Computed properties of Lu2ScZrP4 (P2/m)

Lu2ScZrP4 was built from Y2ScZrP4 (P2/m) by replacing Y by Lu.

How was it computed?
The geometry is from r2SCAN (our DFT code, 500 eV cutoff) under symmetry constraints. Values from PBEsol (our DFT code) and the machine-learned potential PET-OMAD-S follow a separate relaxation.

Computing times, on virtual CPUs of a shared AMD EPYC server
Method | k-points | One run
r2SCAN (our DFT code) | 6×10×6 | 92 s on 1 CPU
PBEsol (our DFT code) | 6×10×6 | 53 s on 1 CPU
OFR2 (VASP) | 6×10×6 | not given
revTPSS (VASP) | 6×10×6 | not given
HSE06 (our DFT code) | 5×8×5 | 69 s on 4 CPUs
PET-OMAD-S | n/a | under 1 s on 1 CPU
One run is the wall time to compute the 8-atom cell from scratch, at fixed geometry with those k-points, plus any analysis of its bands, orbitals and charges, which differs between methods.

The formation energy's elemental references include orthorhombic P. The resistivity is only the part that phonons cause in a perfect, ordered crystal, by the Boltzmann equation with harmonic phonons and no thermal expansion. In tests, half of 74 compounds measured 1.1 to 2 times r2SCAN's value, or 1.2 to 2.1 times PBEsol's, in part from their defects. A quarter measured more, carbides often several times as much, and a few about a third less than was computed. The mean over directions is the inverse of the mean conductivity, and is near a polycrystal's value.

What does the calculation predict?
Property | r2SCAN | PBEsol | PET-OMAD-S
Formation energy (eV/atom) | −1.730 | −1.575 | −1.459
Volume per atom (Å³) | 19.68 | 18.97 | 18.98
Resistivity from phonons at 300 K (mean over directions), in μΩ cm | 16.0 | 15.3 | n/a
Bulk modulus (GPa) | n/a | 111 | 97

It has no band gap in r2SCAN. It has none in HSE06 either.

What is known of its stability?
At 0 K, r2SCAN finds no imaginary vibration in a supercell of 128 atoms.

Where are the atoms?
The crystal is monoclinic (P2/m). Its primitive cell in extended XYZ format, in Å:
8
Lattice="6.6089 0 0.0011 0 3.8119 0 -2.1931 0 6.2476" pbc="T T T"
P 0.009 0 4.633
P 4.406 0 1.616
P 1.104 1.906 1.613
P 3.312 1.906 4.636
Sc -1.097 1.906 3.124
Lu 0 0 0
Lu 3.304 1.906 0.001
Zr 2.208 0 3.124